Relaxed structures: LaVNiP2

In LaVNiP2, one La atom in 5 was replaced by Ca or Sr. All runs used one cell of 25 atoms, in which the atoms and the lattice relaxed.

LaVNiP2 (I-4m2), spin-polarized, relaxed in r2SCAN+rVV10:
{"group": "I-4m2", "cell": {"a": 3.842, "c": 11.657}, "sites": [["La", "2a", 0, 0, 0], ["Ni", "2d", 0, 0.5, 0.75], ["P", "4e", 0, 0, 0.3599], ["V", "2c", 0, 0.5, 0.25]]}

LaVNiP2 (I-4m2), spin-polarized, relaxed in HSE06:
{"group": "I-4m2", "cell": {"a": 3.888, "c": 11.381}, "sites": [["La", "2a", 0, 0, 0], ["Ni", "2d", 0, 0.5, 0.75], ["P", "4e", 0, 0, 0.3605], ["V", "2c", 0, 0.5, 0.25]]}

Ca substituting for La in LaVNiP2 (I-4m2), 1 in 5, spin-polarized, relaxed in r2SCAN:
{"group": "I-4", "cell": {"a": 8.613, "c": 11.643}, "sites": [["Ca", "2a", 0, 0, 0], ["La", "8g", 0.1016, 0.3009, 0.4992], ["Ni", "2c", 0, 0.5, 0.25], ["Ni", "8g", 0.0988, 0.801, 0.7538], ["P", "4e", 0, 0, 0.3584], ["P", "8g", 0.0995, 0.3019, 0.1396], ["P", "8g", 0.1037, 0.3018, 0.8591], ["V", "2d", 0, 0.5, 0.75], ["V", "8g", 0.0998, 0.7995, 0.2491]]}

Ca substituting for La in LaVNiP2 (I-4m2), 1 in 5, spin-polarized, relaxed in PBEsol:
{"group": "I-4", "cell": {"a": 8.553, "c": 11.249}, "sites": [["Ca", "2a", 0, 0, 0], ["La", "8g", 0.0991, 0.3002, 0.4995], ["Ni", "2c", 0, 0.5, 0.25], ["Ni", "8g", 0.0987, 0.8014, 0.7558], ["P", "4e", 0, 0, 0.3596], ["P", "8g", 0.0992, 0.3035, 0.1364], ["P", "8g", 0.1051, 0.3025, 0.8615], ["V", "2d", 0, 0.5, 0.75], ["V", "8g", 0.0998, 0.7989, 0.2482]]}

Ca substituting for La in LaVNiP2 (I-4m2), 1 in 5, spin-polarized, relaxed in r2SCAN+rVV10:
{"group": "I-4", "cell": {"a": 8.593, "c": 11.561}, "sites": [["Ca", "2a", 0, 0, 0], ["La", "8g", 0.1013, 0.3009, 0.4993], ["Ni", "2c", 0, 0.5, 0.25], ["Ni", "8g", 0.0988, 0.801, 0.7538], ["P", "4e", 0, 0, 0.3591], ["P", "8g", 0.0995, 0.3018, 0.1388], ["P", "8g", 0.1037, 0.3017, 0.8598], ["V", "2d", 0, 0.5, 0.75], ["V", "8g", 0.0998, 0.7995, 0.2491]]}

Ca substituting for La in LaVNiP2 (I-4m2), 1 in 5, spin-polarized, relaxed in HSE06:
{"group": "I-4", "cell": {"a": 8.697, "c": 11.303}, "sites": [["Ca", "2a", 0, 0, 0], ["La", "8g", 0.1009, 0.3008, 0.4993], ["Ni", "2c", 0, 0.5, 0.25], ["Ni", "8g", 0.0986, 0.8012, 0.7549], ["P", "4e", 0, 0, 0.3598], ["P", "8g", 0.0994, 0.3022, 0.1381], ["P", "8g", 0.1044, 0.3023, 0.86], ["V", "2d", 0, 0.5, 0.75], ["V", "8g", 0.0999, 0.7994, 0.2492]]}

Sr substituting for La in LaVNiP2 (I-4m2), 1 in 5, spin-polarized, relaxed in r2SCAN:
{"group": "I-4", "cell": {"a": 8.63, "c": 11.742}, "sites": [["La", "8g", 0.0994, 0.3003, 0.4991], ["Ni", "2c", 0, 0.5, 0.25], ["Ni", "8g", 0.099, 0.8009, 0.7532], ["P", "4e", 0, 0, 0.3578], ["P", "8g", 0.0992, 0.3028, 0.1408], ["P", "8g", 0.1043, 0.3028, 0.8577], ["Sr", "2a", 0, 0, 0], ["V", "2d", 0, 0.5, 0.75], ["V", "8g", 0.1, 0.7991, 0.2497]]}

Sr substituting for La in LaVNiP2 (I-4m2), 1 in 5, spin-polarized, relaxed in PBEsol:
{"group": "I-4", "cell": {"a": 8.555, "c": 11.401}, "sites": [["La", "8g", 0.0978, 0.2999, 0.4992], ["Ni", "2c", 0, 0.5, 0.25], ["Ni", "8g", 0.0989, 0.8013, 0.7545], ["P", "4e", 0, 0, 0.3594], ["P", "8g", 0.0986, 0.304, 0.1378], ["P", "8g", 0.1054, 0.3031, 0.86], ["Sr", "2a", 0, 0, 0], ["V", "2d", 0, 0.5, 0.75], ["V", "8g", 0.1001, 0.7987, 0.2494]]}

Sr substituting for La in LaVNiP2 (I-4m2), 1 in 5, spin-polarized, relaxed in r2SCAN+rVV10:
{"group": "I-4", "cell": {"a": 8.607, "c": 11.664}, "sites": [["La", "8g", 0.0995, 0.3004, 0.4992], ["Ni", "2c", 0, 0.5, 0.25], ["Ni", "8g", 0.099, 0.8009, 0.7531], ["P", "4e", 0, 0, 0.3586], ["P", "8g", 0.0992, 0.3027, 0.1401], ["P", "8g", 0.1042, 0.3026, 0.8585], ["Sr", "2a", 0, 0, 0], ["V", "2d", 0, 0.5, 0.75], ["V", "8g", 0.1, 0.7992, 0.2497]]}

Sr substituting for La in LaVNiP2 (I-4m2), 1 in 5, spin-polarized, relaxed in HSE06:
{"group": "I-4", "cell": {"a": 8.713, "c": 11.407}, "sites": [["La", "8g", 0.0995, 0.3004, 0.4992], ["Ni", "2c", 0, 0.5, 0.25], ["Ni", "8g", 0.0989, 0.8009, 0.7535], ["P", "4e", 0, 0, 0.3593], ["P", "8g", 0.0992, 0.3029, 0.1395], ["P", "8g", 0.1044, 0.3029, 0.8587], ["Sr", "2a", 0, 0, 0], ["V", "2d", 0, 0.5, 0.75], ["V", "8g", 0.1001, 0.7991, 0.2498]]}
